Computed properties of InAl2B3N6 (P-6m2)

InAl2B3N6 was built from GaAl2B3N6 (P-6m2; itself made from BN by substitution) by replacing Ga by In.

Method
The geometry is from r2SCAN+D3(BJ) (our DFT code, 500 eV cutoff) under symmetry constraints. Values from rVV10 (our DFT code) follow a separate relaxation.

Computing times, on virtual CPUs of a shared Intel Xeon (Granite Rapids) server
Method | k-points | One run
r2SCAN+D3(BJ) (our DFT code) | 13×13×2 | 97 s on 1 CPU
r2SCAN+D3(BJ) (VASP) | 13×13×2 | not given
rVV10 (our DFT code) | 13×13×2 | 1.7 min on 1 CPU
r2SCAN (our DFT code) | 13×13×2 | 60 s on 1 CPU
HSE06 (VASP) | 7×7×1 | not given
One run is the wall time to compute the 12-atom cell from scratch, at fixed geometry with those k-points, plus any analysis of its bands, orbitals and charges, which differs between methods.

A machine-learned potential finds that this structure, once disturbed, distorts and gains at least 1011 meV per atom. The density of states is a broadened average over interpolated bands, and can be 20% or more from the value at the Fermi level itself.

Properties
Method | Formation energy (eV/atom) | Volume per atom (Å³) | Density of states within 0.4 eV of E_F (states/eV per atom)
r2SCAN+D3(BJ) | 0.216 | 13.26 | 0.05
rVV10 | 0.246 | 13.64 | 0.06

It has no band gap in r2SCAN+D3(BJ), and the states at the Fermi level are mainly B p and N p. In VASP, r2SCAN+D3(BJ) gives a formation energy of 0.167 eV/atom.

Stability
In r2SCAN+D3(BJ) it is unstable against its elements.

Structure
data_InAl2B3N6
_symmetry_space_group_name_H-M 'P-6m2'
_symmetry_Int_Tables_number 187
_cell_length_a 2.998
_cell_length_b 2.998
_cell_length_c 20.448
_cell_angle_alpha 90
_cell_angle_beta 90
_cell_angle_gamma 120
loop_
_atom_site_label
_atom_site_fract_x
_atom_site_fract_y
_atom_site_fract_z
B1 0 0 0.1573
B2 0 0 0
N1 0.6667 0.3333 0.3272
N2 0.3333 0.6667 0.1581
N3 0.6667 0.3333 0
N4 0.3333 0.6667 0.5
Al1 0 0 0.3237
In1 0 0 0.5